Relaxed structures: Ga4AlAs5

Films of Ga4AlAs5 with (11-20) faces were cut to different thicknesses. Each has the bulk's composition, and bare surfaces. Indices refer to the conventional cell of the ordered crystal (R3m). On the cubic axes of the simpler crystal in which Al and Ga aren't told apart, (11-20) is of the type {110}. The in-plane lattice was held at the bulk's, and all atoms relaxed.

The (11-20) surface of Ga4AlAs5 (R3m), 4.1 Å film, relaxed in PBE (VASP):
20
Lattice="16.7384 0 0 -0.9866 6.969 0 0 0 15.0319" pbc="T T F"
As 13.941 2.967 6.246
As 10.981 0.193 6.253
As 4.077 1.587 6.258
As 7.028 4.392 6.251
As 0.16 5.752 6.254
Ga 13.155 0.841 7.229
Ga 6.239 2.269 7.231
Ga 16.111 3.617 7.223
Ga 9.203 5.035 7.226
Al 2.296 6.449 7.26
Ga 16.605 0.133 7.808
Ga 9.696 1.55 7.805
Al 2.79 2.965 7.772
Ga 12.661 4.325 7.803
Ga 5.746 5.753 7.801
As 7.522 0.908 8.781
As 0.653 2.268 8.778
As 10.487 3.678 8.779
As 3.583 5.072 8.774
As 13.448 6.452 8.786

The (11-20) surface of Ga4AlAs5 (R3m), 6.1 Å film, relaxed in PBE (VASP):
30
Lattice="16.7384 0 0 -0.9866 6.969 0 0 0 17.0637" pbc="T T F"
As 10.818 0.365 6.258
As 3.91 1.757 6.278
As 13.768 3.156 6.257
As 6.866 4.546 6.262
As -0.015 5.951 6.257
Ga 13.156 0.848 6.873
Ga 6.244 2.242 6.884
Ga 16.104 3.646 6.867
Ga 9.206 5.03 6.873
Al 2.299 6.438 6.911
As 7.535 0.889 8.532
Ga 10.04 1.193 8.532
As 0.641 2.298 8.532
Al 3.131 2.581 8.532
As 10.486 3.678 8.532
Ga 12.992 3.984 8.532
As 3.57 5.063 8.532
Ga 6.081 5.38 8.532
As 13.445 6.467 8.532
Ga -0.79 6.785 8.532
Ga 13.156 0.848 10.191
Ga 6.244 2.242 10.18
Ga 16.104 3.646 10.197
Ga 9.206 5.03 10.19
Al 2.299 6.438 10.152
As 10.818 0.365 10.806
As 3.91 1.757 10.786
As 13.768 3.156 10.806
As 6.866 4.546 10.801
As -0.015 5.951 10.807

The (11-20) surface of Ga4AlAs5 (R3m), 8.1 Å film, relaxed in PBE (VASP):
40
Lattice="16.7384 0 0 -0.9866 6.969 0 0 0 19.0955" pbc="T T F"
As 10.814 0.366 6.235
As 13.77 3.155 6.231
As 6.864 4.547 6.241
As -0.015 5.947 6.237
As 3.915 1.75 6.25
Ga 13.11 0.895 6.97
Ga 6.204 2.29 6.983
Ga 16.064 3.686 6.967
Ga 9.162 5.077 6.971
Al 2.253 6.485 7.021
Ga 9.958 1.279 8.404
Al 3.068 2.66 8.402
Ga 12.913 4.068 8.4
Ga 6.009 5.462 8.41
Ga -0.875 6.862 8.403
As 7.485 0.941 8.588
As 0.6 2.343 8.585
As 10.438 3.73 8.584
As 3.529 5.111 8.594
As 13.392 6.519 8.589
As 10.931 0.246 10.511
As 4.022 1.627 10.501
As 13.885 3.035 10.506
As 6.991 4.426 10.508
As 0.106 5.827 10.51
Ga 13.406 0.584 10.695
Ga 6.502 1.977 10.686
Ga -0.382 3.377 10.693
Ga 9.465 4.764 10.691
Al 2.575 6.145 10.694
Ga 16.557 0.201 12.129
Ga 9.655 1.592 12.124
Al 2.746 3.001 12.075
Ga 12.617 4.38 12.125
Ga 5.711 5.774 12.113
As 3.421 5.235 12.845
As 7.357 1.063 12.855
As 0.479 2.462 12.858
As 10.321 3.85 12.861
As 13.277 6.639 12.865
